Relaxed structures: Ti5C2N3

A uniaxial stress strained Ti5C2N3 along [001]. Positive strain is tensile. The atoms and the rest of the lattice relaxed, so that the only stress is the imposed one.

Ti5C2N3 (I4/mmm), relaxed in PBE (VASP):
{"group": "I4/mmm", "cell": {"a": 3.026, "c": 21.423}, "sites": [["C", "4e", 0, 0, 0.1003], ["N", "2b", 0, 0, 0.5], ["N", "4e", 0, 0, 0.2997], ["Ti", "2a", 0, 0, 0], ["Ti", "4e", 0, 0, 0.1992], ["Ti", "4e", 0, 0, 0.4003]]}

Ti5C2N3 (I4/mmm), -3% uniaxial strain along [001], relaxed in PBE (VASP):
{"group": "I4/mmm", "cell": {"a": 3.044, "c": 20.78}, "sites": [["C", "4e", 0, 0, 0.1003], ["N", "2b", 0, 0, 0.5], ["N", "4e", 0, 0, 0.2998], ["Ti", "2a", 0, 0, 0], ["Ti", "4e", 0, 0, 0.1996], ["Ti", "4e", 0, 0, 0.4003]]}

Ti5C2N3 (I4/mmm), -1.5% uniaxial strain along [001], relaxed in PBE (VASP):
{"group": "I4/mmm", "cell": {"a": 3.035, "c": 21.101}, "sites": [["C", "4e", 0, 0, 0.1003], ["N", "2b", 0, 0, 0.5], ["N", "4e", 0, 0, 0.2997], ["Ti", "2a", 0, 0, 0], ["Ti", "4e", 0, 0, 0.1994], ["Ti", "4e", 0, 0, 0.4003]]}

Ti5C2N3 (I4/mmm), +1.5% uniaxial strain along [001], relaxed in PBE (VASP):
{"group": "I4/mmm", "cell": {"a": 3.019, "c": 21.744}, "sites": [["C", "4e", 0, 0, 0.1003], ["N", "2b", 0, 0, 0.5], ["N", "4e", 0, 0, 0.2997], ["Ti", "2a", 0, 0, 0], ["Ti", "4e", 0, 0, 0.199], ["Ti", "4e", 0, 0, 0.4002]]}

Ti5C2N3 (I4/mmm), +3% uniaxial strain along [001], relaxed in PBE (VASP):
{"group": "I4/mmm", "cell": {"a": 3.011, "c": 22.065}, "sites": [["C", "4e", 0, 0, 0.1002], ["N", "2b", 0, 0, 0.5], ["N", "4e", 0, 0, 0.2997], ["Ti", "2a", 0, 0, 0], ["Ti", "4e", 0, 0, 0.1988], ["Ti", "4e", 0, 0, 0.4002]]}

Ti5C2N3 (I4/mmm), +3% uniaxial strain along [001], other dimensions held, relaxed in PBE (VASP):
{"group": "I4/mmm", "cell": {"a": 3.027, "c": 22.065}, "sites": [["C", "4e", 0, 0, 0.1002], ["N", "2b", 0, 0, 0.5], ["N", "4e", 0, 0, 0.2997], ["Ti", "2a", 0, 0, 0], ["Ti", "4e", 0, 0, 0.1987], ["Ti", "4e", 0, 0, 0.4003]]}
